Monoclinic Ag2In2Zr2Te3Se3 from first principles

This crystal was built from AgInZrTe3 (P21/m) by replacing 50% of the Te by Se in an ordered pattern.

How was it computed?
Structure relaxed by r2SCAN in our DFT code. Also run on that structure: the hybrid HSE06 (VASP). Relaxed separately: PBEsol (our DFT code).

Computing times, on virtual CPUs of a shared AMD EPYC server
Method | k-points | One run
r2SCAN (our DFT code) | 3×6×3 | 1.9 min on 1 CPU
PBEsol (our DFT code) | 3×6×3 | 75 s on 1 CPU
MGGAC (VASP) | 3×6×3 | not given
HSE06 (VASP) | 2×3×2 | not given
HSE12 (VASP) | 2×3×2 | not given
One run is the wall time to compute the 12-atom cell from scratch, at fixed geometry with those k-points, plus any analysis of its bands, orbitals and charges, which differs between methods.

Spin-orbit coupling is left out of the properties listed below, though the crystal holds Te.

What does the calculation predict?
Method | Band gap (eV) | Formation energy (eV/atom) | Volume per atom (Å³) | Bulk modulus (GPa)
r2SCAN | 0.31 | −0.733 | 28.34 | n/a
HSE06 | 0.60 | n/a | n/a | n/a
PBEsol | n/a | −0.603 | 26.45 | 34

In r2SCAN the gap is nearly direct; the valence edge is mainly Te p and In s; the conduction edge is mainly Zr d. mBJ in the program VASP has no result, as it failed a test of convergence.

What is known of its stability?
At 0 K, r2SCAN finds no imaginary vibration at the zone centre. Its r2SCAN energy of mixing from AgInZrTe3 and AgInZrSe3 in the P21/m structure is +31 meV/atom.

Where are the atoms?
The crystal is monoclinic (Pm). Its primitive cell in POSCAR format:
Ag2In2Zr2Te3Se3
1.0
8.9508 0 0.1505
0 4.0984 0
-3.0191 0 9.2187
Zr Ag In Se Te
2 2 2 3 3
Direct
0.695 0.75 0.6742
0.2967 0.25 0.3263
0.0704 0.75 0.1014
0.9218 0.25 0.9001
0.2241 0.75 0.7734
0.7735 0.25 0.2303
0.1253 0.75 0.3807
0.7516 0.75 0.9562
0.2415 0.25 0.0456
0.9019 0.25 0.6128
0.5463 0.75 0.3476
0.4521 0.25 0.6514